Relaxed structures: Pt5S2Se4Te4

In Pt5S2Se4Te4, every Pt atom was replaced by Ge, Zr, Sn or Hf. Each began in the structure of Pt5S2Se4Te4, and the atoms and the lattice relaxed within its symmetry.

Pt5S2Se4Te4 (P3m1), relaxed in rev-vdW-DF2 (VASP):
{"group": "P3m1", "cell": {"a": 3.873, "c": 24.974}, "sites": [["Pt", "1b", "1/3", "2/3", 0.014], ["Pt", "1b", "1/3", "2/3", 0.2077], ["Pt", "1b", "1/3", "2/3", 0.3915], ["Pt", "1b", "1/3", "2/3", 0.5961], ["Pt", "1b", "1/3", "2/3", 0.7905], ["S", "1a", 0, 0, 0.3452], ["S", "1c", "2/3", "1/3", 0.641], ["Se", "1a", 0, 0, 0.1581], ["Se", "1a", 0, 0, 0.5465], ["Se", "1c", "2/3", "1/3", 0.0662], ["Se", "1c", "2/3", "1/3", 0.2576], ["Te", "1a", 0, 0, 0.7313], ["Te", "1a", 0, 0, 0.9572], ["Te", "1c", "2/3", "1/3", 0.4479], ["Te", "1c", "2/3", "1/3", 0.8491]]}

Ge5S2Se4Te4 (P3m1), relaxed in rev-vdW-DF2 (VASP):
{"group": "P3m1", "cell": {"a": 3.607, "c": 31.769}, "sites": [["Ge", "1b", "1/3", "2/3", 0.02], ["Ge", "1b", "1/3", "2/3", 0.2052], ["Ge", "1b", "1/3", "2/3", 0.3838], ["Ge", "1b", "1/3", "2/3", 0.5975], ["Ge", "1b", "1/3", "2/3", 0.7926], ["S", "1a", 0, 0, 0.3422], ["S", "1c", "2/3", "1/3", 0.6414], ["Se", "1a", 0, 0, 0.1568], ["Se", "1a", 0, 0, 0.5495], ["Se", "1c", "2/3", "1/3", 0.0665], ["Se", "1c", "2/3", "1/3", 0.2532], ["Te", "1a", 0, 0, 0.7323], ["Te", "1a", 0, 0, 0.9505], ["Te", "1c", "2/3", "1/3", 0.4533], ["Te", "1c", "2/3", "1/3", 0.8552]]}

Zr5S2Se4Te4 (P3m1), relaxed in rev-vdW-DF2 (VASP):
{"group": "P3m1", "cell": {"a": 3.801, "c": 31.715}, "sites": [["S", "1a", 0, 0, 0.3475], ["S", "1c", "2/3", "1/3", 0.6408], ["Se", "1a", 0, 0, 0.1547], ["Se", "1a", 0, 0, 0.5468], ["Se", "1c", "2/3", "1/3", 0.0617], ["Se", "1c", "2/3", "1/3", 0.2543], ["Te", "1a", 0, 0, 0.7366], ["Te", "1a", 0, 0, 0.9532], ["Te", "1c", "2/3", "1/3", 0.4495], ["Te", "1c", "2/3", "1/3", 0.8548], ["Zr", "1b", "1/3", "2/3", 0.0135], ["Zr", "1b", "1/3", "2/3", 0.2045], ["Zr", "1b", "1/3", "2/3", 0.3885], ["Zr", "1b", "1/3", "2/3", 0.5976], ["Zr", "1b", "1/3", "2/3", 0.7958]]}

Hf5S2Se4Te4 (P3m1), relaxed in rev-vdW-DF2 (VASP):
{"group": "P3m1", "cell": {"a": 3.776, "c": 31.823}, "sites": [["Hf", "1b", "1/3", "2/3", 0.0136], ["Hf", "1b", "1/3", "2/3", 0.2047], ["Hf", "1b", "1/3", "2/3", 0.3886], ["Hf", "1b", "1/3", "2/3", 0.5975], ["Hf", "1b", "1/3", "2/3", 0.7957], ["S", "1a", 0, 0, 0.3478], ["S", "1c", "2/3", "1/3", 0.6401], ["Se", "1a", 0, 0, 0.1555], ["Se", "1a", 0, 0, 0.5475], ["Se", "1c", "2/3", "1/3", 0.0613], ["Se", "1c", "2/3", "1/3", 0.2538], ["Te", "1a", 0, 0, 0.7374], ["Te", "1a", 0, 0, 0.9543], ["Te", "1c", "2/3", "1/3", 0.4484], ["Te", "1c", "2/3", "1/3", 0.8538]]}

Zr5S2Se4Te4 (P3m1), held on the lattice of Pt5S2Se4Te4, relaxed in r2SCAN+D3(BJ) (VASP):
{"group": "P3m1", "cell": {"a": 3.832, "c": 25.666}, "sites": [["S", "1a", 0, 0, 0.344], ["S", "1c", "2/3", "1/3", 0.6427], ["Se", "1a", 0, 0, 0.1522], ["Se", "1a", 0, 0, 0.541], ["Se", "1c", "2/3", "1/3", 0.0681], ["Se", "1c", "2/3", "1/3", 0.2617], ["Te", "1a", 0, 0, 0.7278], ["Te", "1a", 0, 0, 0.9484], ["Te", "1c", "2/3", "1/3", 0.455], ["Te", "1c", "2/3", "1/3", 0.8588], ["Zr", "1b", "1/3", "2/3", 0.016], ["Zr", "1b", "1/3", "2/3", 0.207], ["Zr", "1b", "1/3", "2/3", 0.3867], ["Zr", "1b", "1/3", "2/3", 0.5976], ["Zr", "1b", "1/3", "2/3", 0.7928]]}

Zr5S2Se4Te4 (P3m1), held on the lattice of Pt5S2Se4Te4, relaxed in rev-vdW-DF2 (VASP):
{"group": "P3m1", "cell": {"a": 3.873, "c": 24.974}, "sites": [["S", "1a", 0, 0, 0.345], ["S", "1c", "2/3", "1/3", 0.641], ["Se", "1a", 0, 0, 0.153], ["Se", "1a", 0, 0, 0.5402], ["Se", "1c", "2/3", "1/3", 0.0694], ["Se", "1c", "2/3", "1/3", 0.2639], ["Te", "1a", 0, 0, 0.7253], ["Te", "1a", 0, 0, 0.9485], ["Te", "1c", "2/3", "1/3", 0.4552], ["Te", "1c", "2/3", "1/3", 0.8582], ["Zr", "1b", "1/3", "2/3", 0.0172], ["Zr", "1b", "1/3", "2/3", 0.2083], ["Zr", "1b", "1/3", "2/3", 0.3853], ["Zr", "1b", "1/3", "2/3", 0.5985], ["Zr", "1b", "1/3", "2/3", 0.7912]]}
